Relaxed structures: HfTiInAl

In HfTiInAl, every Ti atom was replaced by Zr, Nb or Ta. Each began in the structure of HfTiInAl, and the atoms and the lattice relaxed within its symmetry.

HfTiInAl (P4mm), relaxed in TM (VASP):
{"group": "P4mm", "cell": {"a": 2.963, "c": 8.393}, "sites": [["Al", "1b", 0.5, 0.5, 0.2382], ["Hf", "1a", 0, 0, 0.9978], ["In", "1b", 0.5, 0.5, 0.7185], ["Ti", "1a", 0, 0, 0.4592]]}

HfTiInAl (P4mm), relaxed in MS2 (GPAW):
{"group": "P4mm", "cell": {"a": 2.959, "c": 8.426}, "sites": [["Al", "1b", 0.5, 0.5, 0.2378], ["Hf", "1a", 0, 0, 0.9967], ["In", "1b", 0.5, 0.5, 0.7191], ["Ti", "1a", 0, 0, 0.4601]]}

HfTiInAl (P4mm), relaxed in HSEsol (our DFT code):
{"group": "P4mm", "cell": {"a": 2.944, "c": 8.432}, "sites": [["Al", "1b", 0.5, 0.5, 0.2397], ["Hf", "1a", 0, 0, 0.9966], ["In", "1b", 0.5, 0.5, 0.7173], ["Ti", "1a", 0, 0, 0.4601]]}

HfZrInAl (P4mm), relaxed in TM (VASP):
{"group": "P4mm", "cell": {"a": 3.043, "c": 8.587}, "sites": [["Al", "1b", 0.5, 0.5, 0.2256], ["Hf", "1a", 0, 0, 0.9975], ["In", "1b", 0.5, 0.5, 0.7308], ["Zr", "1a", 0, 0, 0.4599]]}

HfZrInAl (P4mm), relaxed in MS2 (GPAW):
{"group": "P4mm", "cell": {"a": 3.041, "c": 8.605}, "sites": [["Al", "1b", 0.5, 0.5, 0.2253], ["Hf", "1a", 0, 0, 0.9966], ["In", "1b", 0.5, 0.5, 0.7308], ["Zr", "1a", 0, 0, 0.4609]]}

HfZrInAl (P4mm), relaxed in HSEsol (our DFT code):
{"group": "P4mm", "cell": {"a": 3.025, "c": 8.638}, "sites": [["Al", "1b", 0.5, 0.5, 0.2264], ["Hf", "1a", 0, 0, 0.997], ["In", "1b", 0.5, 0.5, 0.7299], ["Zr", "1a", 0, 0, 0.4605]]}

HfNbInAl (P4mm), relaxed in PBEsol (our DFT code):
{"group": "P4mm", "cell": {"a": 2.964, "c": 8.447}, "sites": [["Al", "1b", 0.5, 0.5, 0.235], ["Hf", "1a", 0, 0, 0.9981], ["In", "1b", 0.5, 0.5, 0.7215], ["Nb", "1a", 0, 0, 0.4591]]}

HfNbInAl (P4mm), relaxed in TM (VASP):
{"group": "P4mm", "cell": {"a": 2.973, "c": 8.436}, "sites": [["Al", "1b", 0.5, 0.5, 0.2344], ["Hf", "1a", 0, 0, 0.9985], ["In", "1b", 0.5, 0.5, 0.7222], ["Nb", "1a", 0, 0, 0.4587]]}

HfNbInAl (P4mm), relaxed in MS2 (GPAW):
{"group": "P4mm", "cell": {"a": 2.97, "c": 8.454}, "sites": [["Al", "1b", 0.5, 0.5, 0.2346], ["Hf", "1a", 0, 0, 0.9974], ["In", "1b", 0.5, 0.5, 0.7219], ["Nb", "1a", 0, 0, 0.4598]]}

HfNbInAl (P4mm), relaxed in HSE06 (our DFT code):
{"group": "P4mm", "cell": {"a": 2.98, "c": 8.52}, "sites": [["Al", "1b", 0.5, 0.5, 0.2362], ["Hf", "1a", 0, 0, 0.9983], ["In", "1b", 0.5, 0.5, 0.7203], ["Nb", "1a", 0, 0, 0.4589]]}

HfNbInAl (P4mm), relaxed in HSEsol (our DFT code):
{"group": "P4mm", "cell": {"a": 2.957, "c": 8.446}, "sites": [["Al", "1b", 0.5, 0.5, 0.236], ["Hf", "1a", 0, 0, 0.9973], ["In", "1b", 0.5, 0.5, 0.7207], ["Nb", "1a", 0, 0, 0.4597]]}

HfTaInAl (P4mm), relaxed in PBEsol (our DFT code):
{"group": "P4mm", "cell": {"a": 2.959, "c": 8.461}, "sites": [["Al", "1b", 0.5, 0.5, 0.2351], ["Hf", "1a", 0, 0, 0.9984], ["In", "1b", 0.5, 0.5, 0.7216], ["Ta", "1a", 0, 0, 0.4586]]}

HfTaInAl (P4mm), relaxed in TM (VASP):
{"group": "P4mm", "cell": {"a": 2.966, "c": 8.443}, "sites": [["Al", "1b", 0.5, 0.5, 0.2348], ["Hf", "1a", 0, 0, 0.9988], ["In", "1b", 0.5, 0.5, 0.722], ["Ta", "1a", 0, 0, 0.4581]]}

HfTaInAl (P4mm), relaxed in MS2 (GPAW):
{"group": "P4mm", "cell": {"a": 2.96, "c": 8.456}, "sites": [["Al", "1b", 0.5, 0.5, 0.2355], ["Hf", "1a", 0, 0, 0.9976], ["In", "1b", 0.5, 0.5, 0.7214], ["Ta", "1a", 0, 0, 0.4592]]}

HfTaInAl (P4mm), relaxed in HSE06 (our DFT code):
{"group": "P4mm", "cell": {"a": 2.973, "c": 8.546}, "sites": [["Al", "1b", 0.5, 0.5, 0.236], ["Hf", "1a", 0, 0, 0.998], ["In", "1b", 0.5, 0.5, 0.7207], ["Ta", "1a", 0, 0, 0.459]]}

HfTaInAl (P4mm), relaxed in HSEsol (our DFT code):
{"group": "P4mm", "cell": {"a": 2.949, "c": 8.473}, "sites": [["Al", "1b", 0.5, 0.5, 0.2358], ["Hf", "1a", 0, 0, 0.9969], ["In", "1b", 0.5, 0.5, 0.721], ["Ta", "1a", 0, 0, 0.46]]}

HfZrInAl (P4mm), held on the lattice of HfTiInAl, relaxed in r2SCAN (our DFT code):
{"group": "P4mm", "cell": {"a": 2.973, "c": 8.482}, "sites": [["Al", "1b", 0.5, 0.5, 0.2259], ["Hf", "1a", 0, 0, 0.997], ["In", "1b", 0.5, 0.5, 0.7304], ["Zr", "1a", 0, 0, 0.4604]]}

HfZrInAl (P4mm), held on the lattice of HfTiInAl, relaxed in PBEsol (our DFT code):
{"group": "P4mm", "cell": {"a": 2.955, "c": 8.401}, "sites": [["Al", "1b", 0.5, 0.5, 0.2263], ["Hf", "1a", 0, 0, 0.9967], ["In", "1b", 0.5, 0.5, 0.73], ["Zr", "1a", 0, 0, 0.4608]]}

HfZrInAl (P4mm), held on the lattice of HfTiInAl, relaxed in TM (VASP):
{"group": "P4mm", "cell": {"a": 2.963, "c": 8.395}, "sites": [["Al", "1b", 0.5, 0.5, 0.2258], ["Hf", "1a", 0, 0, 0.9968], ["In", "1b", 0.5, 0.5, 0.7305], ["Zr", "1a", 0, 0, 0.4605]]}

HfZrInAl (P4mm), held on the lattice of HfTiInAl, relaxed in MS2 (GPAW):
{"group": "P4mm", "cell": {"a": 2.959, "c": 8.426}, "sites": [["Al", "1b", 0.5, 0.5, 0.2256], ["Hf", "1a", 0, 0, 0.996], ["In", "1b", 0.5, 0.5, 0.7307], ["Zr", "1a", 0, 0, 0.4615]]}

HfZrInAl (P4mm), held on the lattice of HfTiInAl, relaxed in HSE06 (our DFT code):
{"group": "P4mm", "cell": {"a": 2.971, "c": 8.507}, "sites": [["Al", "1b", 0.5, 0.5, 0.2266], ["Hf", "1a", 0, 0, 0.9973], ["In", "1b", 0.5, 0.5, 0.7297], ["Zr", "1a", 0, 0, 0.4601]]}

HfZrInAl (P4mm), held on the lattice of HfTiInAl, relaxed in HSEsol (our DFT code):
{"group": "P4mm", "cell": {"a": 2.944, "c": 8.432}, "sites": [["Al", "1b", 0.5, 0.5, 0.2265], ["Hf", "1a", 0, 0, 0.9967], ["In", "1b", 0.5, 0.5, 0.7298], ["Zr", "1a", 0, 0, 0.4607]]}
